Relaxed structures: VCr2Se2Te4

In a sheet of VCr2Se2Te4, a fraction x of the Se atoms was replaced by S. Every composition used one cell of 9 atoms with 2 of these sites, and the atoms and the in-plane lattice relaxed.

A sheet of VCr2Se2Te4, spin-polarized, relaxed in PBEsol:
9
Lattice="9.2047 0.023 0 -0.6556 3.3887 0 0 0 16.4982" pbc="T T F"
Te 7.626 3.233 6.436
Te 4.869 0.942 6.662
Se 1.619 2.071 6.748
Cr 2.738 0.53 8.228
V -0.328 1.694 8.249
Cr 5.811 2.882 8.27
Se 6.93 1.341 9.751
Te 3.68 2.47 9.836
Te 0.923 0.179 10.062

A sheet of VCr2SeSTe4, spin-polarized, not the ground state, relaxed in PBEsol:
9
Lattice="9.1799 0.0524 0 -0.6429 3.3229 0 0 0 16.5962" pbc="T T F"
Te 7.623 3.198 6.45
Te 4.84 0.936 6.722
Se 1.609 2.035 6.818
Cr 2.722 0.527 8.323
V 8.801 1.703 8.323
Cr 5.869 2.859 8.34
S 6.919 1.339 9.648
Te 3.736 2.446 9.908
Te 0.888 0.172 10.152

A sheet of VCr2S2Te4, spin-polarized, relaxed in PBEsol:
9
Lattice="8.8365 0.0452 0 -0.6208 3.2087 0 0 0 16.5644" pbc="T T F"
Te 7.368 3.09 6.335
Te 4.608 0.891 6.805
S 1.545 1.963 6.831
Cr 2.351 0.455 8.233
V -0.31 1.604 8.282
Cr 5.865 2.799 8.332
S 6.67 1.291 9.734
Te 3.608 2.362 9.759
Te 0.848 0.164 10.229
